Crystal record: ScTaMoIr (F-43m)

ScTaMoIr was built from TiTaMoIr (F-43m) by replacing Ti by Sc.

We optimised the atoms and lattice with plane-wave r2SCAN in our DFT code, keeping the symmetry. For comparison we relaxed it with the hybrid HSE06 (our DFT code), PBEsol (our DFT code) and the machine-learned potential PET-OMat-S.

Computing times, on virtual CPUs of a shared AMD EPYC server
Method | k-points | One run
r2SCAN (our DFT code) | 10×10×10 | 31 s on 1 CPU
PBEsol (our DFT code) | 10×10×10 | 29 s on 1 CPU
r2SCAN+SOC (VASP) | 10×10×10 | not given
SCAN (GPAW) | 10×10×10 | not given
MS-B86bl (VASP) | 10×10×10 | not given
HSE06 (our DFT code) | 8×8×8 | 69 s on 4 CPUs
RPA@PBEsol (VASP) | n/a | not given
PET-OMat-S | n/a | under 1 s on 1 CPU
PBEsol+DMFT (w2dynamics) | 16×16×16 | not given
One run is the wall time to compute the 4-atom cell from scratch, at fixed geometry with those k-points, plus any analysis of its bands, orbitals and charges, which differs between methods. The RPA's time for a cell covers about twenty starts of its program, on the primitive cell and several k-meshes, which count as one run. DMFT's k-points and times are for primitive cells, which can have fewer atoms, and one run covers its bands and all the iterations of its loop.

The Fermi velocity is from interpolated bands, which at times puts it 10 to 20% too low. HSE06 tends to make a metal's bands too wide and its moments too large, so a GGA is often nearer to measurement. The density of states is a broadened average over interpolated bands, and can be 20% or more from the value at the Fermi level itself.

The crystal is cubic (F-43m). Its primitive cell in POSCAR format:
ScTaMoIr
1.0
0 3.2065 3.2065
3.2065 0 3.2065
3.2065 3.2065 0
Sc Mo Ta Ir
1 1 1 1
Direct
0 0 0
0.75 0.75 0.75
0.5 0.5 0.5
0.25 0.25 0.25

Property | r2SCAN | HSE06 | PBEsol | PET-OMat-S
Formation energy (eV/atom) | −0.494 | −0.533 | −0.442 | −0.454
Volume per atom (Å³) | 16.48 | 16.38 | 16.13 | 16.72
Bulk modulus (GPa) | 209 | 216 | 215 | 196
Density of states at E_F (states/eV per atom) | 0.97 | 0.88 | 0.95 | n/a
Shear modulus (GPa) | 90 | 93 | 89 | 82
Debye temperature from elasticity (K) | 346 | 351 | 343 | 330
Highest phonon at Γ (cm⁻¹) | n/a | 275 | 273 | 264
Mean Fermi velocity (10⁵ m/s) | 3.3 | 3.7 | 3.3 | n/a

It has no band gap in r2SCAN. It has none in HSE06 either. Dynamical mean-field theory (PBEsol+DMFT in w2dynamics; U = 3.2 eV and J = 0.53 eV on Mo d) describes the paramagnet at 600 K. Such results depend on U and J. The paramagnet is a Fermi liquid. It has a mass enhancement of 1.1 and no large unscreened d moment.

At 0 K, PBEsol finds no imaginary vibration at the zone centre. The RPA's numerical error is about 5 meV per atom in a crystal with a clear gap and 15 in one without (40 in a magnetic metal), or at times three times that, so it doesn't resolve smaller differences. In RPA@PBEsol (VASP), at the r2SCAN geometry and so with some strain energy, this crystal's formation energy from the elements is −0.466 eV/atom.